Relaxed structures: C

In pure C, a fraction x of the C atoms was replaced by Ge. Every composition used one cell of 8 atoms, and the atoms and the lattice relaxed.

C (Fd-3m), relaxed in LDA (GPAW):
{"group": "Fd-3m", "origin": 2, "cell": {"a": 3.528}, "sites": [["C", "8b", 0.125, 0.125, 0.625]]}

GeC7 (P-43m), relaxed in LDA (GPAW):
{"group": "P-43m", "cell": {"a": 3.818}, "sites": [["C", "3c", 0, 0.5, 0.5], ["C", "4e", 0.2728, 0.2728, 0.7272], ["Ge", "1a", 0, 0, 0]]}

GeC (F-43m), relaxed in LDA (GPAW):
{"group": "F-43m", "cell": {"a": 4.543}, "sites": [["C", "4d", 0.25, 0.25, 0.75], ["Ge", "4a", 0, 0, 0]]}

Ge7C (P-43m), relaxed in LDA (GPAW):
{"group": "P-43m", "cell": {"a": 5.361}, "sites": [["C", "1a", 0, 0, 0], ["Ge", "3c", 0, 0.5, 0.5], ["Ge", "4e", 0.2248, 0.2248, 0.2248]]}
